Computed properties of Au7Ag3Sn2Bi3 (P3m1)

This crystal was built from Au7In3Sn2Bi3 (P3m1; itself made from Au3In2 by substitution) by replacing In by Ag.

How was it computed?
The geometry is from PBE (GPAW, 550 eV cutoff) under symmetry constraints. Values from the machine-learned potential PET-OMAD-S follow a separate relaxation.

Computing times, on virtual CPUs of a shared server
Method | k-points | One run
PBE (GPAW) | 8×8×2 | 3.4 min on 8 CPUs
r2SCAN (VASP) | 8×8×2 | not given
PET-OMAD-S | n/a | 1.5 s on 1 CPU
One run is the wall time to compute the 15-atom cell from scratch, at fixed geometry with those k-points, plus any analysis of its bands, orbitals and charges, which differs between methods.

A machine-learned potential finds that this structure, once disturbed, distorts and gains at least 15 meV per atom. The density of states is a broadened average over interpolated bands, and can be 20% or more from the value at the Fermi level itself.

Where are the atoms?
The crystal is trigonal (P3m1). Its primitive cell in POSCAR format:
Au7Ag3Sn2Bi3
1.0
2.3207 -4.0196 0
2.3207 4.0196 0
0 0 19.1372
Ag Sn Au Bi
3 2 7 3
Direct
0.6667 0.3333 0.45
0.6667 0.3333 0.7826
0.3333 0.6667 0.8732
0.3333 0.6667 0.0281
0 0 0.6788
0.6667 0.3333 0.2984
0 0 0.9723
0.6667 0.3333 0.6071
0.3333 0.6667 0.394
0 0 0.3558
0.6667 0.3333 0.9285
0.3333 0.6667 0.729
0.6667 0.3333 0.1266
0.3333 0.6667 0.2316
0.3333 0.6667 0.544

What is known of its stability?
At 0 K, PET-OMAD-S finds a vibration that is very soft or unstable.

What does the calculation predict?
Property | Method and value
Formation energy (eV/atom) | PBE gives 0.014, PET-OMAD-S gives 0.044
Volume per atom (Å³) | PBE gives 23.80, PET-OMAD-S gives 22.29
Density of states within 0.4 eV of E_F (states/eV per atom) | PBE gives 0.36

It has no band gap in PBE.